Crystal record: BaZnTiSe4 (P4/nbm)

The starting structure is a calculated one, made by putting other elements into a structure from the Materials Project or the Crystallography Open Database and relaxing it with the learned potential PET-OMat.

How was it computed?
The geometry is from HSE06 (our DFT code, 420 eV cutoff) under symmetry constraints. Values from r2SCAN (our DFT code) and the machine-learned potential PET-OMat-S follow a separate relaxation.

Computing times, on virtual CPUs of a shared AMD EPYC server
Method | k-points | One run
HSE06 (our DFT code) | 3×3×5 | 65 s on 4 CPUs
HSE06 (VASP) | 2×2×3 | not given
r2SCAN (our DFT code) | 3×3×5 | 77 s on 1 CPU
GLLB-SC (GPAW) | 3×3×5 | not given
r2SCAN+D3(BJ) (our DFT code) | 3×3×5 | 32 s on 1 CPU
HISS (our DFT code) | 2×2×3 | 88 s on 2 CPUs
PET-OMat-S | n/a | under 1 s on 1 CPU
One run is the wall time to compute the 14-atom cell from scratch, at fixed geometry with those k-points, plus any analysis of its bands, orbitals and charges, which differs between methods. Semilocal runs correct the energies, forces and stresses of HSE06 (VASP) and HISS (our DFT code) for a coarse k-mesh, and a single run's time leaves them out.

What does the calculation predict?
Property | HSE06 | r2SCAN | PET-OMat-S
Band gap (eV) | 2.69 | 2.01 | n/a
Formation energy (eV/atom) | −1.447 | −1.478 | −1.264
Volume per atom (Å³) | 30.06 | 29.84 | 30.47
Bulk modulus (GPa) | n/a | n/a | 24
Harmonic-mean electron mass (m_e) | n/a | 1.227 | n/a
Harmonic-mean hole mass (m_e) | n/a | 0.77 | n/a

In HSE06 the gap is indirect; the conduction edge is mainly Ti d. GLLB-SC in the program GPAW disagrees on the harmonic-mean electron mass, giving 3.366 m_e.

What is known of its stability?
At 0 K, PBEsol in our DFT code finds no imaginary vibration at the zone centre.

Where are the atoms?
The crystal is tetragonal (P4/nbm). Its primitive cell in extended XYZ format, in Å:
14
Lattice="8.2953 0 0 0 8.2953 0 0 0 6.1162" pbc="T T T"
Ti 4.148 0 0
Ti 0 4.148 0
Zn 4.148 0 3.058
Zn 0 4.148 3.058
Se 6.957 5.486 1.455
Se 5.486 6.957 4.661
Se 2.809 6.957 1.455
Se 1.338 5.486 4.661
Se 1.338 2.809 1.455
Se 2.809 1.338 4.661
Se 5.486 1.338 1.455
Se 6.957 2.809 4.661
Ba 0 0 0
Ba 4.148 4.148 0